Relaxed structures: CePdIn4

Films of CePdIn4 with (110) faces were cut to different thicknesses. Each has the bulk's composition, and bare surfaces. The in-plane lattice was held at the bulk's, and all atoms relaxed.

CePdIn4 (Cmcm), spin-polarized, relaxed in PBEsol (GPAW):
{"group": "Cmcm", "cell": {"a": 4.512, "b": 16.8, "c": 7.18}, "sites": [["Ce", "4c", 0, 0.3805, 0.75], ["In", "4a", 0, 0, 0], ["In", "4c", 0, 0.433, 0.25], ["In", "8f", 0, 0.1822, 0.5462], ["Pd", "4c", 0, 0.2767, 0.25]]}

CePdIn4 (Cmcm), spin-polarized, relaxed in r2SCAN (our DFT code) (doubtful):
{"group": "Cmcm", "cell": {"a": 4.57, "b": 17.064, "c": 7.316}, "sites": [["Ce", "4c", 0, 0.382, 0.75], ["In", "4a", 0, 0, 0], ["In", "4c", 0, 0.4309, 0.25], ["In", "8f", 0, 0.1838, 0.5477], ["Pd", "4c", 0, 0.276, 0.25]]}

The (110) surface of CePdIn4 (Cmcm), 4.4 Å film, spin-polarized, relaxed in PBEsol (GPAW):
12
Lattice="7.1796 0 0 0 8.6983 0 0 0 16.7742" pbc="T T F"
In 1.795 0.534 6.758
In 3.96 4.664 7.148
In 6.809 4.664 7.148
Ce 5.385 1.611 7.241
Pd 1.795 3.111 7.383
In 0 7.527 8.387
In 3.59 7.527 8.387
Pd 5.385 3.245 9.391
Ce 1.795 4.745 9.533
In 0.37 1.693 9.626
In 3.219 1.693 9.626
In 5.385 5.823 10.016

The (110) surface of CePdIn4 (Cmcm), 4.4 Å film, spin-polarized, relaxed in r2SCAN (our DFT code):
12
Lattice="7.2981 0 0 0 8.8474 0 0 0 16.7742" pbc="T T F"
In 1.825 0.584 6.842
In 4.029 4.727 7.096
In 6.918 4.727 7.096
Ce 5.474 1.643 7.235
Pd 1.825 3.206 7.365
In 0 7.656 8.387
In 3.649 7.656 8.387
Pd 5.474 3.26 9.41
Ce 1.825 4.823 9.539
In 0.38 1.738 9.678
In 3.269 1.738 9.678
In 5.474 5.881 9.932
